Relaxed structures: Pb2SnNb3O9

A uniaxial stress strained Pb2SnNb3O9 along [11-20]. Positive strain is tensile. Indices refer to the conventional cell of the ordered crystal (P-3m1). On the cubic axes of the simpler crystal in which Sn and Pb aren't told apart, [11-20] is of the type <110>. The atoms and the rest of the lattice relaxed, so that the only stress is the imposed one.

Pb2SnNb3O9 (P-3m1), unstable to distortion according to a learned potential, relaxed in PBEsol:
{"group": "P-3m1", "cell": {"a": 5.724, "c": 6.938}, "sites": [["Nb", "1a", 0, 0, 0], ["Nb", "2d", "1/3", "2/3", 0.6666], ["O", "3f", 0, 0.5, 0.5], ["O", "6i", 0.1665, 0.3331, 0.833], ["Pb", "2d", "1/3", "2/3", 0.1691], ["Sn", "1b", 0, 0, 0.5]]}

Pb2SnNb3O9 (P-3m1), -2% uniaxial strain along [11-20], relaxed in PBEsol:
{"group": "C2/m", "cell": {"a": 9.954, "b": 5.61, "c": 7.044, "beta": 90.84}, "sites": [["Nb", "2a", 0, 0, 0], ["Nb", "4i", 0.1664, 0.5, 0.6663], ["O", "2d", 0, 0.5, 0.5], ["O", "4f", 0.25, 0.25, 0.5], ["O", "4i", 0.1668, 0, 0.1667], ["O", "8j", 0.0831, 0.2498, 0.8331], ["Pb", "4i", 0.1668, 0.5, 0.1683], ["Sn", "2c", 0, 0, 0.5]]}

Pb2SnNb3O9 (P-3m1), -1% uniaxial strain along [11-20], relaxed in PBEsol:
{"group": "C2/m", "cell": {"a": 9.923, "b": 5.667, "c": 6.998, "beta": 90.36}, "sites": [["Nb", "2a", 0, 0, 0], ["Nb", "4i", 0.1666, 0.5, 0.6664], ["O", "2d", 0, 0.5, 0.5], ["O", "4f", 0.25, 0.25, 0.5], ["O", "4i", 0.1667, 0, 0.1668], ["O", "8j", 0.0832, 0.2498, 0.833], ["Pb", "4i", 0.1667, 0.5, 0.1687], ["Sn", "2c", 0, 0, 0.5]]}

Pb2SnNb3O9 (P-3m1), +1% uniaxial strain along [11-20], relaxed in PBEsol:
{"group": "C2/m", "cell": {"a": 9.861, "b": 5.782, "c": 6.914, "beta": 90.52}, "sites": [["Nb", "2a", 0, 0, 0], ["Nb", "4i", 0.1668, 0.5, 0.3334], ["O", "2d", 0, 0.5, 0.5], ["O", "4f", 0.25, 0.25, 0.5], ["O", "4i", 0.1664, 0, 0.8329], ["O", "8j", 0.0834, 0.2499, 0.1669], ["Pb", "4i", 0.1666, 0.5, 0.8309], ["Sn", "2c", 0, 0, 0.5]]}

Pb2SnNb3O9 (P-3m1), +2% uniaxial strain along [11-20], relaxed in PBEsol:
{"group": "C2/m", "cell": {"a": 9.848, "b": 5.839, "c": 6.866, "beta": 90.8}, "sites": [["Nb", "2a", 0, 0, 0], ["Nb", "4i", 0.1668, 0.5, 0.3334], ["O", "2d", 0, 0.5, 0.5], ["O", "4f", 0.25, 0.25, 0.5], ["O", "4i", 0.1663, 0, 0.8328], ["O", "8j", 0.0834, 0.2498, 0.167], ["Pb", "4i", 0.1668, 0.5, 0.8308], ["Sn", "2c", 0, 0, 0.5]]}

Pb2SnNb3O9 (P-3m1), +2% uniaxial strain along [11-20], other dimensions held, relaxed in PBEsol:
{"group": "C2/m", "cell": {"a": 9.915, "b": 5.839, "c": 6.939, "beta": 90.0}, "sites": [["Nb", "2a", 0, 0, 0], ["Nb", "4i", 0.1667, 0.5, 0.3332], ["O", "2d", 0, 0.5, 0.5], ["O", "4f", 0.25, 0.25, 0.5], ["O", "4i", 0.1666, 0, 0.8332], ["O", "8j", 0.0833, 0.2498, 0.1671], ["Pb", "4i", 0.1668, 0.5, 0.8302], ["Sn", "2c", 0, 0, 0.5]]}
